Relaxed structures: Ba2YSnO6

In Ba2YSnO6, one O atom in 18 was replaced by F or S. All runs used one cell of 30 atoms, in which the atoms and the lattice relaxed.

Ba2YSnO6 (Fm-3m), relaxed in r2SCAN:
{"group": "Fm-3m", "cell": {"a": 8.543}, "sites": [["Ba", "8c", 0.25, 0.25, 0.25], ["O", "24e", 0, 0, 0.2596], ["Sn", "4b", 0, 0, 0.5], ["Y", "4a", 0, 0, 0]]}

Ba2YSnO6 (Fm-3m), relaxed in HSE06:
{"group": "Fm-3m", "cell": {"a": 8.528}, "sites": [["Ba", "8c", 0.25, 0.25, 0.25], ["O", "24e", 0, 0, 0.2596], ["Sn", "4b", 0, 0, 0.5], ["Y", "4a", 0, 0, 0]]}

Ba2YSnO6 (Fm-3m), relaxed in HSE03:
{"group": "Fm-3m", "cell": {"a": 8.531}, "sites": [["Ba", "8c", 0.25, 0.25, 0.25], ["O", "24e", 0, 0, 0.2596], ["Sn", "4b", 0, 0, 0.5], ["Y", "4a", 0, 0, 0]]}

F substituting for O in Ba2YSnO6 (Fm-3m), 1 in 18, relaxed in r2SCAN:
30
Lattice="4.286 0.0003 4.2434 4.2933 -0.0011 -4.2507 0.0026 12.7977 -4.2452" pbc="T T T"
O 4.465 8.512 -6.456
O 2.073 8.56 -4.413
O 6.363 12.744 -4.412
Sn 4.396 4.262 -4.278
Y 4.297 8.532 -4.254
O 4.275 10.743 -4.25
O 4.171 2.243 -4.241
O 4.195 6.283 -4.238
O 6.527 8.482 -4.105
O 4.577 4.262 -2.232
O 4.137 0.012 -2.05
Ba 2.162 2.041 -2.134
Ba 6.431 2.069 -2.117
Ba 2.161 6.488 -2.13
Ba 6.431 6.459 -2.116
Ba 2.157 10.666 -2.135
Ba 6.447 10.66 -2.138
O 4.132 8.52 -2.049
O 2.081 4.251 -0.379
Sn 4.3 0.002 -0.007
O 4.398 2.068 -0.005
Y 4.192 4.263 -0.014
O 4.373 6.46 -0.009
Sn 4.299 8.526 -0.005
O 4.292 10.583 0.001
Y 4.293 12.794 -0.007
O 2.235 0.065 0.14
F 6.469 4.276 0.337
O 4.455 0.01 2.036
O 3.913 4.267 2.22

F substituting for O in Ba2YSnO6 (Fm-3m), 1 in 18, relaxed in PBEsol:
30
Lattice="4.2571 0.0088 4.2232 4.2709 -0.0261 -4.2371 -0.0188 12.6959 -4.1778" pbc="T T T"
O 4.481 8.413 -6.387
O 2.049 8.28 -4.407
O 6.31 12.462 -4.371
Sn 4.374 4.19 -4.251
O 3.971 2.195 -4.218
O 4.385 6.226 -4.213
Y 4.247 8.455 -4.201
O 4.036 10.642 -4.198
O 6.462 8.582 -4
O 4.567 4.201 -2.203
O 4.089 0.008 -2.056
Ba 2.158 2.003 -2.143
Ba 6.384 2.051 -2.099
Ba 2.125 6.445 -2.051
Ba 6.394 6.389 -2.117
Ba 2.128 10.58 -2.09
Ba 6.377 10.576 -2.078
O 4.436 12.685 -2.147
O 4.026 8.468 -2.013
O 2.075 4.016 -0.369
Y 0.008 0 -0.007
Sn 4.274 -0.004 -0.012
O 4.548 2.051 0.002
Y 4.165 4.215 -0.004
O 4.095 6.403 0.01
Sn 4.255 8.465 0.029
O 4.445 10.515 0.042
O 2.216 0.225 0.154
F 6.419 4.435 0.35
O 3.868 4.261 2.214

F substituting for O in Ba2YSnO6 (Fm-3m), 1 in 18, relaxed in HSE06:
30
Lattice="4.2847 0.0006 4.2318 4.2901 -0.0016 -4.2372 0.0013 12.7743 -4.2314" pbc="T T T"
O 4.471 8.486 -6.435
O 2.071 8.531 -4.411
O 6.359 12.73 -4.409
Sn 4.403 4.254 -4.27
O 4.17 2.244 -4.225
O 4.198 6.266 -4.218
Y 4.294 8.523 -4.239
O 4.269 10.724 -4.236
O 6.524 8.464 -4.078
O 4.582 4.252 -2.229
Ba 2.164 2.027 -2.128
Ba 6.427 2.051 -2.103
Ba 2.163 6.484 -2.123
Ba 6.427 6.462 -2.105
Ba 6.444 10.635 -2.126
Ba 2.157 10.652 -2.125
O 4.128 0.017 -2.044
O 4.122 8.503 -2.041
O 2.08 4.241 -0.4
Sn 4.299 0 -0.006
O 4.387 2.066 -0.006
Y 4.183 4.255 -0.013
O 4.358 6.446 -0.011
Sn 4.298 8.512 -0.003
O 4.291 10.562 0.008
Y 4.291 12.764 -0.004
O 2.235 0.07 0.151
F 6.459 4.271 0.349
O 4.463 0.015 2.031
O 3.897 4.261 2.217

F substituting for O in Ba2YSnO6 (Fm-3m), 1 in 18, relaxed in HSE03:
30
Lattice="4.2839 0.0004 4.2339 4.2909 -0.0012 -4.2409 0.0023 12.7765 -4.2351" pbc="T T T"
O 4.482 8.489 -6.441
O 2.072 8.538 -4.422
O 6.36 12.727 -4.421
Sn 4.403 4.255 -4.273
O 4.169 2.243 -4.231
O 4.197 6.269 -4.223
Y 4.295 8.522 -4.243
O 4.271 10.726 -4.241
O 6.525 8.468 -4.075
O 4.585 4.254 -2.231
Ba 2.164 2.028 -2.131
Ba 6.427 2.056 -2.106
Ba 2.164 6.486 -2.126
Ba 6.427 6.458 -2.106
Ba 6.445 10.639 -2.131
Ba 2.157 10.651 -2.13
O 4.118 0.016 -2.045
O 4.112 8.506 -2.043
O 2.08 4.241 -0.398
Sn 4.298 0.001 -0.006
O 4.39 2.066 -0.007
Y 4.184 4.256 -0.014
O 4.362 6.448 -0.014
Sn 4.297 8.513 -0.004
O 4.292 10.565 0.007
Y 4.292 12.768 -0.005
O 2.235 0.067 0.16
F 6.458 4.271 0.35
O 4.473 0.013 2.032
O 3.894 4.262 2.217

S substituting for O in Ba2YSnO6 (Fm-3m), 1 in 18, relaxed in r2SCAN:
30
Lattice="4.3701 0.0053 4.3227 4.3143 0.0066 -4.2644 -0.0114 12.9427 -4.2954" pbc="T T T"
Y 4.304 12.874 -8.503
O 4.331 8.778 -6.428
O 4.3 12.886 -6.262
O 4.562 6.389 -4.352
O 2.084 8.613 -4.245
Y 4.338 8.697 -4.213
O 6.592 8.683 -4.187
O 2.249 12.878 -4.226
Sn 4.34 12.924 -4.187
O 4.569 2.298 -4.069
O 4.378 10.877 -4.086
Sn 4.721 4.36 -4.008
Ba 6.449 1.671 -2.095
O 7.329 4.277 -2.123
O 4.522 4.605 -2.09
Ba 2.169 6.776 -2.083
Ba 6.488 6.933 -2.078
Ba 2.191 10.74 -2.054
Ba 2.177 1.819 -2.041
O 4.313 8.528 -1.972
Ba 6.512 10.812 -2.035
O 2.03 4.295 -0.866
S 6.825 4.287 -0.581
Y 4.036 4.334 -0.039
O 4.366 10.706 -0.027
O 6.442 0.047 0.092
O 4.257 2.123 0.099
Sn 4.363 8.654 0.099
O 4.313 6.521 0.318
O 4.376 0.079 2.172

S substituting for O in Ba2YSnO6 (Fm-3m), 1 in 18, relaxed in PBEsol:
30
Lattice="4.3449 0.0148 4.3011 4.2862 0.0113 -4.2398 0.0083 12.8621 -4.2653" pbc="T T T"
Y 4.29 12.788 -8.444
O 4.326 8.8 -6.378
O 4.292 12.742 -6.223
O 4.499 6.369 -4.414
O 2.101 8.577 -4.218
Y 4.334 8.645 -4.176
O 6.561 8.612 -4.15
O 2.241 12.795 -4.186
Sn 4.334 12.847 -4.146
O 4.522 2.297 -3.957
Sn 4.697 4.362 -3.98
O 4.387 10.808 -3.951
O 7.265 4.227 -2.153
Ba 6.389 1.646 -2.08
O 4.515 4.733 -2.067
Ba 2.162 6.737 -2.073
Ba 2.182 1.787 -2.005
Ba 6.497 6.896 -2.035
O 4.307 8.415 -1.961
Ba 2.213 10.662 -2.027
Ba 6.481 10.742 -2.013
O 2.024 4.261 -0.895
S 6.777 4.237 -0.609
O 4.334 10.651 -0.115
O 4.22 2.126 0.016
Y 4.014 4.317 -0.043
O 6.413 0.065 0.1
Sn 4.356 8.603 0.106
O 4.332 6.47 0.397
O 4.355 0.17 2.179

S substituting for O in Ba2YSnO6 (Fm-3m), 1 in 18, relaxed in HSE06:
30
Lattice="4.3657 0.0691 4.3153 4.3019 0.0254 -4.2488 0.1072 12.9151 -4.2169" pbc="T T T"
O 4.42 8.81 -6.346
O 4.358 12.876 -6.2
O 4.556 6.442 -4.36
O 2.175 8.617 -4.163
O 2.288 12.921 -4.172
Y 4.433 8.741 -4.118
O 6.675 8.696 -4.097
Sn 4.397 12.945 -4.116
Y 8.704 12.875 -4.118
O 4.436 2.466 -4.044
Sn 4.808 4.502 -3.956
O 4.426 10.912 -3.963
Ba 6.33 1.683 -2.116
O 7.494 4.219 -2.068
Ba 2.113 1.795 -2.019
O 4.773 4.702 -2.028
Ba 2.23 6.839 -2.024
Ba 6.65 6.981 -1.952
Ba 2.274 10.726 -1.994
Ba 6.578 10.832 -1.962
O 4.416 8.509 -1.898
O 2.112 4.331 -0.834
S 6.939 4.172 -0.591
O 4.229 2.155 0.011
Y 4.105 4.348 -0.031
O 4.432 10.73 -0.024
O 6.378 0.108 0.092
Sn 4.449 8.676 0.16
O 4.446 6.516 0.417
O 4.301 0.198 2.162

S substituting for O in Ba2YSnO6 (Fm-3m), 1 in 18, relaxed in HSE03:
30
Lattice="4.3691 0.0655 4.3193 4.3029 0.0255 -4.2504 0.1008 12.9203 -4.2252" pbc="T T T"
O 4.423 8.814 -6.354
O 4.353 12.877 -6.204
O 4.553 6.439 -4.365
O 2.171 8.621 -4.178
O 2.289 12.92 -4.173
Y 4.43 8.74 -4.126
O 6.672 8.688 -4.095
Sn 4.397 12.947 -4.12
Y 8.706 12.879 -4.121
O 4.452 2.452 -4.043
Sn 4.803 4.496 -3.963
O 4.431 10.913 -3.965
Ba 6.34 1.681 -2.112
O 7.481 4.234 -2.074
Ba 2.118 1.795 -2.016
O 4.75 4.708 -2.036
Ba 2.228 6.835 -2.031
Ba 6.64 6.984 -1.96
Ba 2.274 10.731 -1.996
Ba 6.575 10.836 -1.967
O 4.407 8.509 -1.904
O 2.11 4.33 -0.838
S 6.938 4.179 -0.591
O 4.236 2.157 0.015
Y 4.104 4.349 -0.036
O 4.426 10.732 -0.029
O 6.386 0.107 0.096
Sn 4.447 8.679 0.157
O 4.449 6.518 0.413
O 4.307 0.197 2.168
